Computed properties of Ta2Nb2TiMoN6 (P-6)

Ta2Nb2TiMoN6 was modelled from TaNbVN3 (P-6; itself made from TaN by substitution) by replacing 50% of the V by Mo in an ordered pattern, then replacing V by Ti.

VASP relaxed the cell in r2SCAN, with PBE PAW potentials (N, Ti_sv, Nb_sv, Mo_sv, Ta_pv), a 520 eV cutoff, Gaussian smearing of 0.1 eV. A copy was also relaxed with PBEsol (Quantum ESPRESSO), the machine-learned potential SevenNet-0 and PBE (VASP).

Computing times, on virtual CPUs of a shared server
Method | k-points | One run
r2SCAN (VASP) | 7×7×6 | not given
PBEsol (Quantum ESPRESSO) | 7×7×6 | 97 s on 8 CPUs
PBE (VASP) | 7×7×6 | not given
TPSS (VASP) | 7×7×6 | not given
SevenNet-0 | n/a | under 1 s on 1 CPU
One run is the wall time to compute the 12-atom cell from scratch, at fixed geometry with those k-points, plus any analysis of its bands, orbitals and charges, which differs between methods.

The density of states is a broadened average over interpolated bands, and can be 20% or more from the value at the Fermi level itself.

The crystal is hexagonal, P-6 (No. 174), with a = 5.177 Å, c = 5.754 Å. Its sites are N 6l (0.3923, 0.0034, 0.250); Mo 1e (2/3, 1/3, 0); Ti 1f (2/3, 1/3, 1/2); Nb 1c (1/3, 2/3, 0), 1d (1/3, 2/3, 1/2); Ta 2g (0, 0, 0.255).

Formation energy (eV/atom): r2SCAN gives −1.301, PBEsol gives −1.296, SevenNet-0 gives −0.860, PBE gives −1.066
Volume per atom (Å³): r2SCAN gives 11.13, PBEsol gives 10.89, SevenNet-0 gives 11.46, PBE gives 11.31
Bulk modulus (GPa): SevenNet-0 gives 256
Density of states within 0.4 eV of E_F (states/eV per atom): r2SCAN gives 0.13, PBEsol gives 0.14, PBE gives 0.16

It has no band gap in r2SCAN. Local-orbital LDA in the program SIESTA disagrees on the formation energy, giving −1.711 eV/atom.

At 0 K, SevenNet-0 finds no imaginary vibration in a supercell of 48 atoms.